Relaxed structures: MgRh2In

One point defect at a time was put into MgRh2In: Mg vacancy; In vacancy. The perfect cell has 32 atoms. Its lattice was held, and the atoms relaxed.

A neutral Mg vacancy in MgRh2In (P4/mmm), 32-atom cell, relaxed in r2SCAN (our DFT code):
{"group": "I4/mmm", "cell": {"a": 8.873, "c": 12.676}, "sites": [["In", "8f", 0.25, 0.25, 0.25], ["In", "8h", 0.2467, 0.2467, 0], ["Mg", "2b", 0, 0, 0.5], ["Mg", "4c", 0, 0.5, 0], ["Mg", "4d", 0, 0.5, 0.25], ["Mg", "4e", 0, 0, 0.2485], ["Rh", "16n", 0, 0.2481, 0.1245], ["Rh", "16n", 0, 0.249, 0.3757]]}

A neutral Mg vacancy in MgRh2In (P4/mmm), 32-atom cell, relaxed in PBEsol (VASP):
{"group": "I4/mmm", "cell": {"a": 8.837, "c": 12.636}, "sites": [["In", "8f", 0.25, 0.25, 0.25], ["In", "8h", 0.2472, 0.2472, 0], ["Mg", "2b", 0, 0, 0.5], ["Mg", "4c", 0, 0.5, 0], ["Mg", "4d", 0, 0.5, 0.25], ["Mg", "4e", 0, 0, 0.2486], ["Rh", "16n", 0, 0.2469, 0.124], ["Rh", "16n", 0, 0.2491, 0.3756]]}

A neutral In vacancy in MgRh2In (P4/mmm), 32-atom cell, relaxed in r2SCAN (our DFT code):
{"group": "I4/mmm", "cell": {"a": 8.873, "c": 12.676}, "sites": [["In", "2b", 0, 0, 0.5], ["In", "4c", 0, 0.5, 0], ["In", "4d", 0, 0.5, 0.25], ["In", "4e", 0, 0, 0.2446], ["Mg", "8f", 0.25, 0.25, 0.25], ["Mg", "8h", 0.2467, 0.2467, 0], ["Rh", "16n", 0, 0.2478, 0.1232], ["Rh", "16n", 0, 0.2485, 0.3754]]}

A neutral In vacancy in MgRh2In (P4/mmm), 32-atom cell, relaxed in PBEsol (VASP):
{"group": "I4/mmm", "cell": {"a": 8.837, "c": 12.636}, "sites": [["In", "2a", 0, 0, 0], ["In", "4c", 0, 0.5, 0], ["In", "4d", 0, 0.5, 0.25], ["In", "4e", 0, 0, 0.255], ["Mg", "8f", 0.25, 0.25, 0.25], ["Mg", "8h", 0.2469, 0.2469, 0.5], ["Rh", "16n", 0, 0.2473, 0.3771], ["Rh", "16n", 0, 0.2485, 0.1246]]}
